Relaxed structures from a DFT study of Si on Zr's site in ZrO2 (Pca21)

They can include metastable forms and reference structures, such as a clean host or a free molecule. Learned potentials proposed many of the starting structures, and made any amorphous part.

A periodic cell (O64SiZr31, charge -1, net moment 1 μB), relaxed in HSE06:
96
Lattice="10.5722 0 0 5.2861 -10.1442 0 5.2861 0 -10.1948" pbc="T T T"
Zr 13.418 -6.205 -10.153
Zr 10.744 -3.874 -10.19
Zr 16.042 -3.879 -10.173
Zr 13.394 -1.154 -10.18
Si 10.958 -8.37 -10.081
Zr 18.654 -6.269 -10.145
O 14.644 -9.967 -8.923
O 19.811 -9.986 -8.865
O 17.301 -5.253 -8.889
O 12.021 -5.229 -8.89
O 9.37 -4.87 -8.893
O 14.667 -4.919 -8.898
O 6.766 -0.198 -8.86
O 11.954 -0.189 -8.94
O 11.273 -7.868 -8.5
O 16.578 -7.94 -8.382
O 13.931 -7.286 -8.376
O 6.004 -2.859 -8.376
O 11.296 -2.87 -8.389
O 8.657 -2.207 -8.356
O 13.949 -2.243 -8.383
O 8.629 -7.228 -8.323
Zr 18.355 -8.988 -7.681
Zr 10.404 -1.19 -7.666
Zr 5.113 -1.11 -7.71
Zr 13.066 -9 -7.65
Zr 15.7 -6.278 -7.612
Zr 10.371 -6.192 -7.597
Zr 7.748 -3.857 -7.632
Zr 13.054 -3.87 -7.614
O 14.429 -9.971 -6.385
O 6.485 -0.153 -6.362
O 11.793 -0.177 -6.403
O 9.15 -9.947 -6.342
O 6.465 -5.239 -6.343
O 11.746 -5.224 -6.331
O 9.109 -4.894 -6.344
O 14.394 -4.912 -6.347
O 12.478 -7.92 -5.871
O 7.212 -7.939 -5.824
O 9.857 -7.267 -5.824
O 15.135 -7.278 -5.811
O 7.213 -2.869 -5.818
O 12.494 -2.863 -5.822
O 4.571 -2.198 -5.849
O 9.871 -2.199 -5.841
Zr 10.735 -8.957 -5.086
Zr 16.041 -8.971 -5.109
Zr 8.083 -6.283 -5.066
Zr 13.37 -6.268 -5.07
Zr 5.436 -3.861 -5.092
Zr 8.111 -1.193 -5.089
Zr 13.402 -1.191 -5.106
Zr 10.731 -3.857 -5.04
O 14.668 -9.967 -3.853
O 12.016 -0.149 -3.887
O 9.366 -9.985 -3.803
O 6.727 -5.25 -3.796
O 12.028 -5.245 -3.794
O 9.379 -4.925 -3.801
O 14.67 -4.906 -3.809
O 6.729 -0.184 -3.822
O 6.006 -7.949 -3.257
O 11.29 -7.938 -3.295
O 8.636 -7.295 -3.253
O 6.003 -2.872 -3.28
O 8.664 -2.251 -3.341
O 3.364 -2.222 -3.298
O 13.949 -7.275 -3.244
O 11.296 -2.876 -3.249
Zr 5.147 -6.25 -2.553
Zr 7.74 -9.034 -2.542
Zr 13.062 -8.988 -2.542
Zr 10.403 -6.275 -2.533
Zr 7.772 -3.87 -2.534
Zr 13.053 -3.887 -2.512
Zr 5.12 -1.192 -2.529
Zr 10.417 -1.148 -2.483
O 14.28 -10.141 -1.402
O 1.404 -0.382 -1.404
O 9.165 -9.928 -1.253
O 3.854 -4.949 -1.26
O 9.139 -4.883 -1.253
O 6.443 -0.152 -1.275
O 6.507 -5.262 -1.248
O 11.767 -5.275 -1.25
O 12.527 -7.948 -0.719
O 9.826 -7.265 -0.724
O 1.965 -2.948 -0.677
O 7.202 -2.866 -0.748
O 4.554 -2.214 -0.749
O 9.874 -2.224 -0.719
O 7.15 -7.96 -0.644
O 4.667 -7.236 -0.595
Zr 10.724 -8.962 0
Zr 2.761 -1.154 -0.008

A periodic cell (O64SiZr31, charge -2), relaxed in HSE06:
96
Lattice="10.5722 0 0 5.2861 -10.1442 0 5.2861 0 -10.1948" pbc="T T T"
Zr 16.002 -8.952 -10.188
Si 10.879 -8.443 -10.187
Zr 18.679 -6.251 -10.165
Zr 13.402 -6.222 -10.166
Zr 10.74 -3.87 -10.189
Zr 16.043 -3.89 -10.162
Zr 13.376 -1.168 -10.161
O 14.628 -9.962 -8.922
O 17.311 -5.267 -8.887
O 12.025 -5.221 -8.906
O 9.376 -4.877 -8.894
O 14.677 -4.936 -8.897
O 11.924 -0.196 -8.938
O 19.746 -10.062 -8.799
O 6.784 -0.28 -8.81
O 11.325 -7.852 -8.518
O 16.581 -7.949 -8.37
O 13.952 -7.296 -8.385
O 5.999 -2.891 -8.351
O 11.3 -2.866 -8.385
O 13.964 -2.301 -8.394
O 8.675 -2.233 -8.351
O 8.647 -7.253 -8.342
Zr 13.021 -8.99 -7.669
Zr 18.344 -8.994 -7.674
Zr 10.39 -1.186 -7.668
Zr 5.112 -1.137 -7.689
Zr 15.7 -6.284 -7.619
Zr 10.39 -6.24 -7.628
Zr 7.755 -3.874 -7.629
Zr 13.051 -3.889 -7.617
O 14.418 -9.968 -6.385
O 11.79 -0.181 -6.402
O 9.144 -9.944 -6.311
O 6.469 -5.241 -6.342
O 11.749 -5.238 -6.339
O 9.115 -4.896 -6.342
O 14.399 -4.913 -6.349
O 6.468 -0.146 -6.341
O 12.477 -7.924 -5.853
O 7.21 -7.935 -5.824
O 9.861 -7.274 -5.835
O 15.132 -7.273 -5.808
O 7.212 -2.861 -5.819
O 12.496 -2.868 -5.814
O 4.564 -2.201 -5.84
O 9.87 -2.195 -5.837
Zr 10.725 -8.958 -5.072
Zr 16.036 -8.967 -5.112
Zr 8.09 -6.279 -5.073
Zr 13.373 -6.269 -5.067
Zr 5.442 -3.863 -5.089
Zr 10.727 -3.862 -5.056
Zr 8.11 -1.184 -5.088
Zr 13.391 -1.185 -5.088
O 12.006 -0.128 -3.89
O 9.363 -9.984 -3.786
O 14.666 -9.953 -3.849
O 6.738 -5.233 -3.804
O 12.021 -5.239 -3.8
O 9.38 -4.918 -3.804
O 14.665 -4.896 -3.815
O 6.726 -0.182 -3.812
O 6 -7.927 -3.269
O 11.291 -7.934 -3.284
O 8.653 -7.294 -3.277
O 5.998 -2.862 -3.281
O 11.283 -2.866 -3.253
O 3.36 -2.214 -3.292
O 8.666 -2.245 -3.35
O 13.941 -7.264 -3.233
Zr 7.731 -9.011 -2.518
Zr 13.055 -8.985 -2.534
Zr 10.404 -6.266 -2.533
Zr 5.146 -6.233 -2.541
Zr 7.775 -3.861 -2.537
Zr 13.04 -3.873 -2.514
Zr 5.119 -1.181 -2.519
Zr 10.412 -1.144 -2.466
O 1.477 -0.46 -1.445
O 8.933 -0.063 -1.424
O 11.777 -5.275 -1.257
O 6.516 -5.216 -1.268
O 3.85 -4.868 -1.273
O 9.138 -4.882 -1.258
O 6.421 -0.134 -1.268
O 9.173 -9.902 -1.241
O 7.197 -2.853 -0.753
O 12.558 -7.954 -0.707
O 7.194 -7.906 -0.712
O 9.863 -7.247 -0.725
O 1.966 -2.965 -0.651
O 4.563 -2.191 -0.735
O 9.886 -2.229 -0.707
O 4.703 -7.062 -0.603
Zr 2.77 -1.163 0

A periodic cell (O64SiZr31, charge +4), relaxed in DD-RSH-CAM:
96
Lattice="10.5722 0 0 5.2861 -10.1442 0 5.2861 0 -10.1948" pbc="T T T"
Si 10.677 -9.677 -10.164
Zr 10.693 -3.896 -10.156
Zr 13.377 -1.24 -10.16
Zr 16.115 -9.09 -10.132
Zr 18.449 -6.222 -10.069
Zr 13.315 -6.04 -10.035
O 10.973 -8.026 -9.916
O 20.111 -10.121 -9.018
O 6.649 -0.126 -9.027
O 14.678 -9.989 -8.92
O 17.218 -5.184 -8.886
O 9.278 -4.86 -8.91
O 14.611 -4.874 -8.902
O 12.086 -0.101 -8.892
O 11.932 -5.183 -8.835
O 11.268 -7.87 -8.521
O 16.584 -7.849 -8.494
O 8.647 -7.283 -8.465
O 13.91 -7.264 -8.398
O 5.98 -2.835 -8.427
O 11.249 -2.805 -8.429
O 8.612 -2.164 -8.401
O 13.897 -2.209 -8.385
Zr 13.066 -8.968 -7.671
Zr 18.312 -8.87 -7.57
Zr 15.636 -6.256 -7.592
Zr 10.309 -6.157 -7.606
Zr 7.708 -3.816 -7.619
Zr 12.993 -3.817 -7.564
Zr 5.12 -1.236 -7.579
Zr 10.387 -1.191 -7.571
O 9.073 -9.983 -6.417
O 14.353 -9.948 -6.351
O 6.415 -5.19 -6.356
O 9.058 -4.888 -6.368
O 14.32 -4.924 -6.351
O 6.453 -0.116 -6.402
O 11.674 -5.18 -6.318
O 11.701 -0.099 -6.337
O 12.402 -7.853 -6.013
O 9.76 -7.308 -5.961
O 17.691 -7.874 -5.876
O 7.131 -2.789 -5.875
O 12.403 -2.788 -5.87
O 4.486 -2.226 -5.853
O 15.085 -7.281 -5.825
O 9.785 -2.197 -5.843
Zr 10.724 -8.906 -5.131
Zr 13.318 -6.273 -5.089
Zr 8.067 -6.243 -5.104
Zr 5.417 -3.849 -5.092
Zr 10.703 -3.828 -5.057
Zr 8.05 -1.163 -5.077
Zr 13.343 -1.176 -5.102
Zr 15.974 -8.928 -5.037
O 9.364 -9.974 -3.862
O 14.642 -9.981 -3.782
O 6.722 -5.231 -3.804
O 12.02 -5.221 -3.783
O 9.362 -4.897 -3.825
O 14.651 -4.877 -3.821
O 12.004 -0.178 -3.791
O 6.707 -0.128 -3.824
O 11.386 -7.859 -3.406
O 8.755 -7.334 -3.444
O 14.033 -7.322 -3.298
O 6.034 -2.864 -3.307
O 11.319 -2.856 -3.278
O 3.37 -2.232 -3.328
O 8.668 -2.209 -3.289
O 6.101 -7.908 -3.223
Zr 7.884 -8.991 -2.661
Zr 5.175 -6.18 -2.679
Zr 13.057 -8.934 -2.551
Zr 10.426 -6.206 -2.641
Zr 5.115 -1.214 -2.577
Zr 10.42 -1.181 -2.574
Zr 7.769 -3.853 -2.524
Zr 13.062 -3.884 -2.513
O 9.168 -10.089 -1.315
O 3.809 -5.237 -1.253
O 9.109 -4.924 -1.262
O 6.565 -0.23 -1.259
O 14.601 -9.832 -1.154
O 6.431 -5.329 -1.214
O 11.673 -5.249 -1.235
O 1.163 -0.063 -1.191
O 8.25 -7.782 -0.894
O 9.649 -7.465 -0.856
O 12.436 -7.892 -0.813
O 1.907 -2.879 -0.754
O 4.514 -2.332 -0.832
O 9.845 -2.158 -0.769
O 7.21 -2.932 -0.717
Zr 10.688 -3.845 -0.001
Zr 2.838 -1.231 -0.003

A periodic cell (O64SiZr31, charge +3, net moment 1 μB), relaxed in DD-RSH-CAM:
96
Lattice="10.5722 0 0 5.2861 -10.1442 0 5.2861 0 -10.1948" pbc="T T T"
Zr 16.013 -8.93 -10.15
Zr 10.757 -3.931 -10.185
Zr 13.323 -1.269 -10.152
Zr 18.613 -6.28 -10.143
Zr 13.469 -6.101 -10.069
Zr 8.165 -1.275 -10.032
O 11.546 -8.014 -9.612
O 20.225 -9.891 -9.213
O 14.825 -10.047 -8.869
O 17.323 -5.202 -8.909
O 9.387 -4.877 -8.894
O 14.674 -4.888 -8.91
O 12.176 -0.065 -8.908
O 12.029 -5.219 -8.831
O 6.963 -0.228 -8.776
O 16.627 -7.843 -8.461
O 13.966 -7.329 -8.462
O 6.098 -2.799 -8.461
O 11.416 -2.786 -8.508
O 8.719 -7.263 -8.437
O 8.791 -2.288 -8.363
O 14.024 -2.15 -8.429
O 11.341 -7.929 -8.334
Zr 5.251 -1.093 -7.739
Zr 13.224 -9.028 -7.554
Zr 18.354 -8.852 -7.601
Zr 15.709 -6.253 -7.589
Zr 7.754 -3.868 -7.607
Zr 13.086 -3.81 -7.596
Zr 10.521 -1.242 -7.561
Zr 10.351 -6.102 -7.538
O 9.183 -9.961 -6.5
O 14.383 -4.921 -6.36
O 14.459 -10.024 -6.318
O 6.451 -5.208 -6.346
O 11.744 -5.168 -6.315
O 9.104 -4.908 -6.338
O 6.519 -0.151 -6.34
O 11.805 -0.117 -6.339
O 7.172 -7.89 -5.87
O 12.464 -7.898 -5.917
O 9.809 -7.297 -5.905
O 15.103 -7.343 -5.909
O 12.459 -2.784 -5.92
O 4.579 -2.211 -5.938
O 7.207 -2.851 -5.846
O 9.864 -2.234 -5.831
Zr 13.452 -1.194 -5.171
Zr 16.011 -8.959 -5.059
Zr 10.756 -8.936 -5.132
Zr 13.362 -6.255 -5.086
Zr 5.431 -3.835 -5.075
Zr 8.095 -1.215 -5.051
Zr 8.072 -6.27 -5.046
Zr 10.741 -3.86 -5.011
O 9.369 -9.98 -3.86
O 14.69 -10.009 -3.799
O 6.739 -5.235 -3.786
O 12.065 -5.217 -3.787
O 9.397 -4.957 -3.789
O 14.696 -4.936 -3.809
O 6.734 -0.153 -3.809
O 12.055 -0.229 -3.799
O 11.292 -7.884 -3.374
O 13.977 -7.334 -3.375
O 3.422 -2.274 -3.415
O 6.09 -7.917 -3.32
O 8.655 -7.337 -3.331
O 11.339 -2.858 -3.291
O 6.058 -2.842 -3.308
O 8.706 -2.262 -3.316
Zr 7.815 -9.051 -2.676
Zr 12.967 -8.91 -2.583
Zr 5.121 -6.299 -2.582
Zr 10.41 -1.219 -2.556
Zr 10.4 -6.274 -2.503
Zr 7.787 -3.901 -2.55
Zr 13.096 -3.885 -2.536
Zr 5.098 -1.23 -2.533
O 8.922 -10.076 -1.267
O 14.238 -10.008 -1.296
O 6.145 -9.835 -1.268
O 6.521 -5.419 -1.201
O 11.752 -5.199 -1.249
O 3.854 -5.059 -1.246
O 9.167 -4.874 -1.241
O 6.348 -0.143 -1.247
O 4.494 -7.628 -0.853
O 12.357 -7.838 -0.842
O 9.574 -7.401 -0.828
O 7.21 -2.93 -0.782
O 1.897 -2.759 -0.824
O 4.559 -2.324 -0.811
O 9.85 -2.169 -0.78
Si 15.458 -9.171 -0.425
Zr 10.776 -3.817 -0.014

A periodic cell (O64SiZr31, charge +2), relaxed in DD-RSH-CAM:
96
Lattice="10.5722 0 0 5.2861 -10.1442 0 5.2861 0 -10.1948" pbc="T T T"
Zr 16.031 -3.864 -10.176
Zr 13.342 -1.245 -10.185
Zr 16.086 -9.051 -10.063
Si 10.569 -8.803 -10.073
Zr 18.63 -6.319 -10.127
Zr 10.704 -3.894 -10.128
Zr 8.106 -1.274 -10.058
Zr 13.333 -6.048 -9.976
O 20.186 -9.845 -9.164
O 14.738 -10.045 -8.888
O 11.398 -7.912 -8.907
O 17.336 -5.238 -8.892
O 9.427 -4.974 -8.888
O 14.679 -4.87 -8.873
O 12.135 -0.083 -8.87
O 12.031 -5.143 -8.765
O 6.88 -0.311 -8.741
O 16.616 -7.871 -8.421
O 8.698 -7.301 -8.394
O 13.984 -7.279 -8.401
O 6.056 -2.854 -8.424
O 11.379 -2.759 -8.448
O 8.767 -2.336 -8.419
O 14.004 -2.131 -8.396
Zr 13.067 -8.975 -7.651
Zr 5.196 -1.154 -7.69
Zr 18.349 -8.876 -7.557
Zr 10.43 -6.266 -7.592
Zr 15.687 -6.261 -7.575
Zr 7.757 -3.9 -7.588
Zr 13.074 -3.757 -7.535
Zr 10.436 -1.22 -7.545
O 9.109 -10 -6.443
O 14.354 -9.985 -6.363
O 9.094 -4.954 -6.357
O 6.428 -5.208 -6.316
O 11.707 -5.164 -6.299
O 14.352 -4.92 -6.328
O 6.439 -0.107 -6.315
O 11.734 -0.126 -6.288
O 12.357 -7.808 -6.067
O 9.772 -7.347 -5.953
O 17.711 -7.891 -5.86
O 15.071 -7.316 -5.857
O 7.17 -2.829 -5.86
O 12.42 -2.774 -5.863
O 4.519 -2.235 -5.897
O 9.798 -2.224 -5.86
Zr 10.7 -8.929 -5.089
Zr 8.054 -6.26 -5.061
Zr 13.33 -6.267 -5.085
Zr 8.052 -1.181 -5.055
Zr 13.382 -1.174 -5.089
Zr 15.968 -8.936 -5.035
Zr 5.409 -3.846 -5.043
Zr 10.704 -3.831 -5.025
O 9.337 -9.98 -3.839
O 14.657 -9.993 -3.833
O 12.019 -5.223 -3.78
O 9.372 -4.926 -3.81
O 14.665 -4.942 -3.786
O 6.706 -0.144 -3.779
O 6.735 -5.237 -3.75
O 11.992 -0.224 -3.685
O 11.325 -7.854 -3.414
O 8.721 -7.344 -3.405
O 3.388 -2.283 -3.388
O 6.074 -7.885 -3.311
O 13.962 -7.343 -3.346
O 11.282 -2.857 -3.266
O 6.031 -2.845 -3.297
O 8.688 -2.262 -3.331
Zr 7.786 -8.981 -2.598
Zr 10.424 -6.215 -2.611
Zr 13.006 -8.949 -2.527
Zr 5.092 -6.293 -2.527
Zr 7.764 -3.881 -2.52
Zr 13.038 -3.872 -2.517
Zr 5.052 -1.229 -2.518
Zr 10.333 -1.146 -2.469
O 8.831 -0.076 -1.427
O 3.645 -0.04 -1.312
O 11.699 -5.232 -1.243
O 3.772 -5.061 -1.24
O 9.103 -4.952 -1.239
O 6.321 -0.204 -1.196
O 6.42 -5.35 -1.143
O 6.178 -9.648 -1.018
O 8.24 -7.775 -0.862
O 9.642 -7.489 -0.862
O 12.328 -7.875 -0.809
O 12.431 -2.772 -0.812
O 4.514 -2.351 -0.808
O 4.516 -7.595 -0.727
O 7.197 -2.92 -0.749
O 9.837 -2.23 -0.739

A periodic cell (O64SiZr31, charge +1, net moment 1 μB), relaxed in DD-RSH-CAM:
96
Lattice="10.5722 0 0 5.2861 -10.1442 0 5.2861 0 -10.1948" pbc="T T T"
Zr 10.745 -3.908 -10.167
Zr 15.997 -3.865 -10.177
Zr 16.034 -8.929 -10.137
Zr 13.362 -6.256 -10.139
Zr 18.567 -6.239 -10.077
Zr 8.111 -1.265 -10.144
Si 11.084 -9.036 -9.912
O 20.301 -9.946 -9.197
O 6.87 -0.002 -8.979
O 14.786 -10.015 -8.91
O 12.053 -5.222 -8.877
O 17.324 -5.176 -8.874
O 9.416 -4.924 -8.895
O 14.683 -4.894 -8.89
O 12.163 -0.076 -8.89
O 11.293 -7.979 -8.477
O 6.093 -2.757 -8.475
O 11.362 -2.804 -8.468
O 16.63 -7.831 -8.44
O 8.675 -7.26 -8.383
O 13.973 -7.278 -8.397
O 8.712 -2.227 -8.409
O 14.001 -2.173 -8.416
Zr 5.16 -1.142 -7.706
Zr 13.124 -8.91 -7.584
Zr 18.349 -8.865 -7.589
Zr 10.433 -6.293 -7.612
Zr 15.692 -6.228 -7.587
Zr 7.795 -3.854 -7.579
Zr 13.064 -3.835 -7.609
Zr 10.471 -1.196 -7.604
O 9.123 -9.973 -6.459
O 14.422 -9.987 -6.37
O 6.492 -0.14 -6.407
O 6.443 -5.187 -6.338
O 11.736 -5.199 -6.34
O 9.093 -4.939 -6.345
O 14.37 -4.906 -6.343
O 11.766 -0.135 -6.315
O 7.166 -7.886 -5.871
O 12.456 -7.881 -5.892
O 9.814 -7.32 -5.865
O 15.099 -7.305 -5.866
O 7.184 -2.828 -5.871
O 12.46 -2.805 -5.889
O 4.544 -2.196 -5.902
O 9.832 -2.248 -5.907
Zr 10.726 -8.974 -5.103
Zr 16.003 -8.948 -5.059
Zr 13.355 -6.249 -5.064
Zr 5.424 -3.815 -5.081
Zr 8.106 -1.19 -5.084
Zr 13.385 -1.172 -5.092
Zr 8.085 -6.266 -5.049
Zr 10.725 -3.858 -5.039
O 9.385 -10.005 -3.859
O 14.679 -9.993 -3.856
O 6.73 -5.224 -3.79
O 12.043 -5.228 -3.787
O 9.392 -4.956 -3.803
O 14.683 -4.91 -3.812
O 6.734 -0.167 -3.84
O 12.031 -0.164 -3.72
O 3.377 -2.268 -3.373
O 8.69 -2.286 -3.394
O 6.02 -7.888 -3.333
O 11.283 -7.911 -3.345
O 8.611 -7.316 -3.257
O 13.977 -7.308 -3.303
O 11.312 -2.855 -3.298
O 6.022 -2.836 -3.318
Zr 13.018 -8.962 -2.561
Zr 5.143 -6.232 -2.615
Zr 10.382 -6.292 -2.519
Zr 7.777 -3.863 -2.533
Zr 13.036 -3.881 -2.527
Zr 5.078 -1.199 -2.545
Zr 10.371 -1.151 -2.477
Zr 7.669 -8.945 -2.443
O 8.831 -0.105 -1.477
O 8.96 -10.089 -1.286
O 3.803 -5.139 -1.252
O 6.306 -0.109 -1.256
O 6.43 -5.296 -1.232
O 11.704 -5.231 -1.227
O 9.069 -4.95 -1.249
O 6.202 -10.121 -1.113
O 12.575 -7.901 -0.768
O 9.791 -7.351 -0.772
O 7.176 -2.854 -0.792
O 12.463 -2.831 -0.806
O 4.506 -2.331 -0.815
O 9.806 -2.292 -0.795
O 7.106 -7.993 -0.556
O 4.828 -7.83 -0.619
Zr 8.086 -1.208 -0.001

A periodic cell (O64SiZr31, charge -1, net moment 1 μB), relaxed in DD-RSH-CAM:
96
Lattice="10.5722 0 0 5.2861 -10.1442 0 5.2861 0 -10.1948" pbc="T T T"
Zr 16 -8.96 -10.182
Zr 10.741 -3.865 -10.173
Zr 16.04 -3.875 -10.156
Zr 8.042 -1.157 -10.19
Zr 13.382 -1.168 -10.158
Si 10.976 -8.303 -10.107
Zr 18.65 -6.27 -10.132
Zr 13.429 -6.201 -10.134
O 14.658 -9.981 -8.91
O 12.05 -5.204 -8.887
O 17.329 -5.233 -8.884
O 14.696 -4.951 -8.892
O 9.396 -4.891 -8.891
O 11.958 -0.177 -8.937
O 19.799 -10.028 -8.833
O 6.785 -0.209 -8.834
O 11.29 -7.831 -8.536
O 16.592 -7.921 -8.407
O 13.944 -7.314 -8.398
O 6.018 -2.848 -8.389
O 11.309 -2.846 -8.411
O 13.967 -2.284 -8.414
O 8.675 -2.236 -8.383
O 8.638 -7.255 -8.348
Zr 18.352 -8.993 -7.668
Zr 10.401 -1.198 -7.654
Zr 5.114 -1.124 -7.693
Zr 13.063 -9.003 -7.637
Zr 15.703 -6.292 -7.598
Zr 10.368 -6.203 -7.583
Zr 7.757 -3.852 -7.619
Zr 13.054 -3.865 -7.601
O 14.397 -9.991 -6.378
O 11.763 -0.157 -6.402
O 6.452 -0.13 -6.351
O 9.13 -9.962 -6.318
O 6.432 -5.221 -6.338
O 11.716 -5.202 -6.325
O 9.083 -4.923 -6.344
O 14.365 -4.934 -6.341
O 12.461 -7.899 -5.892
O 4.556 -2.222 -5.87
O 9.851 -2.223 -5.862
O 7.195 -7.915 -5.844
O 9.845 -7.293 -5.843
O 15.119 -7.305 -5.831
O 7.197 -2.847 -5.841
O 12.482 -2.841 -5.841
Zr 10.731 -8.955 -5.065
Zr 16.042 -8.971 -5.094
Zr 8.085 -6.289 -5.055
Zr 13.366 -6.278 -5.053
Zr 5.438 -3.856 -5.08
Zr 8.108 -1.203 -5.072
Zr 13.399 -1.196 -5.088
Zr 10.726 -3.847 -5.027
O 12.051 -0.117 -3.886
O 9.391 -10.001 -3.781
O 14.699 -9.994 -3.845
O 6.75 -5.238 -3.786
O 12.054 -5.221 -3.786
O 9.408 -4.944 -3.796
O 14.694 -4.918 -3.808
O 6.758 -0.165 -3.811
O 8.679 -2.275 -3.362
O 6.023 -7.928 -3.273
O 11.31 -7.912 -3.313
O 8.656 -7.32 -3.283
O 13.966 -7.297 -3.264
O 6.017 -2.849 -3.301
O 11.307 -2.846 -3.269
O 3.376 -2.238 -3.313
Zr 5.151 -6.243 -2.552
Zr 7.754 -9.031 -2.533
Zr 13.062 -8.984 -2.525
Zr 10.407 -6.278 -2.52
Zr 7.777 -3.867 -2.525
Zr 13.055 -3.875 -2.493
Zr 5.125 -1.199 -2.51
Zr 10.413 -1.156 -2.458
O 1.393 -0.369 -1.399
O 8.967 -0.027 -1.393
O 3.83 -4.96 -1.26
O 6.418 -0.13 -1.271
O 9.145 -9.936 -1.235
O 11.744 -5.256 -1.244
O 6.484 -5.237 -1.244
O 9.117 -4.895 -1.247
O 7.185 -2.84 -0.774
O 4.542 -2.231 -0.767
O 7.141 -7.929 -0.673
O 12.522 -7.928 -0.738
O 9.821 -7.284 -0.746
O 1.947 -2.93 -0.69
O 9.861 -2.242 -0.734
O 4.666 -7.227 -0.621

A periodic cell (O64SiZr31, charge -2), relaxed in DD-RSH-CAM:
96
Lattice="10.5722 0 0 5.2861 -10.1442 0 5.2861 0 -10.1948" pbc="T T T"
Zr 15.993 -8.951 -10.178
Si 10.887 -8.408 -10.187
Zr 18.68 -6.256 -10.153
Zr 10.735 -3.865 -10.175
Zr 8.052 -1.165 -10.189
Zr 13.403 -6.228 -10.146
Zr 16.039 -3.883 -10.143
Zr 13.371 -1.179 -10.138
O 14.644 -9.98 -8.91
O 12.054 -5.196 -8.901
O 17.339 -5.248 -8.881
O 14.708 -4.967 -8.892
O 9.402 -4.899 -8.887
O 11.934 -0.181 -8.937
O 19.752 -10.089 -8.778
O 6.803 -0.281 -8.79
O 11.344 -7.82 -8.549
O 16.596 -7.93 -8.393
O 8.657 -7.277 -8.363
O 13.967 -7.325 -8.406
O 6.013 -2.876 -8.366
O 11.314 -2.841 -8.408
O 8.692 -2.259 -8.38
O 13.983 -2.337 -8.425
Zr 13.023 -8.991 -7.655
Zr 18.346 -8.999 -7.663
Zr 10.39 -1.193 -7.656
Zr 5.115 -1.147 -7.674
Zr 15.703 -6.294 -7.603
Zr 10.39 -6.25 -7.616
Zr 7.762 -3.866 -7.618
Zr 13.054 -3.882 -7.601
O 14.388 -9.987 -6.379
O 11.759 -0.157 -6.401
O 9.12 -9.958 -6.287
O 6.439 -5.222 -6.336
O 11.718 -5.216 -6.334
O 9.087 -4.918 -6.337
O 14.37 -4.935 -6.341
O 6.436 -0.123 -6.333
O 12.464 -7.902 -5.878
O 9.848 -7.293 -5.855
O 4.553 -2.221 -5.863
O 9.851 -2.219 -5.859
O 7.192 -7.909 -5.849
O 15.118 -7.297 -5.827
O 7.196 -2.837 -5.843
O 12.483 -2.844 -5.835
Zr 10.719 -8.951 -5.058
Zr 16.037 -8.964 -5.091
Zr 8.091 -6.286 -5.06
Zr 13.369 -6.276 -5.051
Zr 5.441 -3.859 -5.077
Zr 8.107 -1.191 -5.072
Zr 13.388 -1.19 -5.071
Zr 10.725 -3.853 -5.042
O 12.042 -0.096 -3.892
O 9.392 -10.001 -3.768
O 14.694 -9.978 -3.84
O 6.763 -5.219 -3.796
O 12.048 -5.217 -3.791
O 9.409 -4.936 -3.797
O 14.694 -4.913 -3.81
O 6.752 -0.163 -3.805
O 8.678 -2.27 -3.371
O 6.018 -7.904 -3.288
O 11.309 -7.91 -3.305
O 8.671 -7.321 -3.304
O 13.959 -7.285 -3.253
O 6.014 -2.84 -3.302
O 11.293 -2.838 -3.274
O 3.372 -2.231 -3.308
Zr 7.741 -9.008 -2.508
Zr 13.056 -8.979 -2.518
Zr 10.408 -6.271 -2.521
Zr 5.152 -6.233 -2.531
Zr 7.778 -3.86 -2.522
Zr 13.042 -3.862 -2.497
Zr 5.123 -1.188 -2.503
Zr 10.409 -1.151 -2.444
O 1.466 -0.452 -1.445
O 8.904 -0.095 -1.421
O 6.49 -5.189 -1.264
O 3.824 -4.88 -1.268
O 6.397 -0.111 -1.268
O 9.154 -9.91 -1.225
O 11.751 -5.257 -1.248
O 9.113 -4.9 -1.248
O 7.179 -2.826 -0.775
O 4.549 -2.207 -0.753
O 7.176 -7.879 -0.742
O 12.549 -7.933 -0.727
O 9.851 -7.267 -0.747
O 1.95 -2.95 -0.666
O 9.871 -2.25 -0.728
O 4.698 -7.066 -0.616
